Relaxed structures: YB6

Biaxial strain was applied to YB6 in the (110) plane. Positive strain is tensile. The atoms and the rest of the lattice relaxed, so that the only stress is the imposed one.

YB6 (Pm-3m), relaxed in LAK (VASP):
{"group": "Pm-3m", "cell": {"a": 4.101}, "sites": [["B", "6f", 0.1991, 0.5, 0.5], ["Y", "1a", 0, 0, 0]]}

YB6 (Pm-3m), -2% biaxial strain in the (110) plane, relaxed in r2SCAN (VASP):
{"group": "Cmmm", "cell": {"a": 5.669, "b": 5.88, "c": 4.008}, "sites": [["B", "4l", 0, 0.5, 0.1987], ["B", "8q", 0.1534, 0.3517, 0.5], ["Y", "2a", 0, 0, 0]]}

YB6 (Pm-3m), -2% biaxial strain in the (110) plane, relaxed in PBEsol (Quantum ESPRESSO):
{"group": "Cmmm", "cell": {"a": 5.65, "b": 5.866, "c": 3.995}, "sites": [["B", "4l", 0, 0.5, 0.1987], ["B", "8q", 0.1535, 0.3517, 0.5], ["Y", "2a", 0, 0, 0]]}

YB6 (Pm-3m), -1% biaxial strain in the (110) plane, relaxed in r2SCAN (VASP):
{"group": "Cmmm", "cell": {"a": 5.727, "b": 5.832, "c": 4.049}, "sites": [["B", "4l", 0, 0.5, 0.1987], ["B", "8q", 0.152, 0.3506, 0.5], ["Y", "2a", 0, 0, 0]]}

YB6 (Pm-3m), -1% biaxial strain in the (110) plane, relaxed in PBEsol (Quantum ESPRESSO):
{"group": "Cmmm", "cell": {"a": 5.707, "b": 5.815, "c": 4.036}, "sites": [["B", "4l", 0, 0.5, 0.1987], ["B", "8q", 0.1521, 0.3506, 0.5], ["Y", "2a", 0, 0, 0]]}

YB6 (Pm-3m), +1% biaxial strain in the (110) plane, relaxed in r2SCAN (VASP):
{"group": "Cmmm", "cell": {"a": 5.738, "b": 5.842, "c": 4.131}, "sites": [["B", "4l", 0, 0.5, 0.199], ["B", "8q", 0.1518, 0.3507, 0.5], ["Y", "2a", 0, 0, 0]]}

YB6 (Pm-3m), +1% biaxial strain in the (110) plane, relaxed in PBEsol (Quantum ESPRESSO):
{"group": "Cmmm", "cell": {"a": 5.716, "b": 5.822, "c": 4.117}, "sites": [["B", "4l", 0, 0.5, 0.1989], ["B", "8q", 0.1519, 0.3507, 0.5], ["Y", "2a", 0, 0, 0]]}

YB6 (Pm-3m), +2% biaxial strain in the (110) plane, relaxed in r2SCAN (VASP):
{"group": "Cmmm", "cell": {"a": 5.694, "b": 5.9, "c": 4.172}, "sites": [["B", "4l", 0, 0.5, 0.1993], ["B", "8q", 0.1529, 0.3519, 0.5], ["Y", "2a", 0, 0, 0]]}

YB6 (Pm-3m), +2% biaxial strain in the (110) plane, relaxed in PBEsol (Quantum ESPRESSO):
{"group": "Cmmm", "cell": {"a": 5.67, "b": 5.88, "c": 4.158}, "sites": [["B", "4l", 0, 0.5, 0.1991], ["B", "8q", 0.1531, 0.352, 0.5], ["Y", "2a", 0, 0, 0]]}

YB6 (Pm-3m), +2% biaxial strain in the (110) plane, relaxed in LDA (GPAW):
{"group": "Cmmm", "cell": {"a": 5.618, "b": 5.825, "c": 4.119}, "sites": [["B", "4l", 0, 0.5, 0.1993], ["B", "8q", 0.153, 0.3521, 0.5], ["Y", "2a", 0, 0, 0]]}

YB6 (Pm-3m), +2% biaxial strain in the (110) plane, relaxed in LAK (VASP):
{"group": "Cmmm", "cell": {"a": 5.709, "b": 5.915, "c": 4.183}, "sites": [["B", "4l", 0, 0.5, 0.1996], ["B", "8q", 0.1528, 0.352, 0.5], ["Y", "2a", 0, 0, 0]]}

YB6 (Pm-3m), +2% biaxial strain in the (110) plane, other dimensions held, relaxed in r2SCAN (VASP):
{"group": "Cmmm", "cell": {"a": 5.784, "b": 5.9, "c": 4.172}, "sites": [["B", "4l", 0, 0.5, 0.1994], ["B", "8q", 0.1517, 0.351, 0.5], ["Y", "2a", 0, 0, 0]]}

YB6 (Pm-3m), +2% biaxial strain in the (110) plane, other dimensions held, relaxed in PBEsol (Quantum ESPRESSO):
{"group": "Cmmm", "cell": {"a": 5.765, "b": 5.88, "c": 4.158}, "sites": [["B", "4l", 0, 0.5, 0.1993], ["B", "8q", 0.1518, 0.351, 0.5], ["Y", "2a", 0, 0, 0]]}
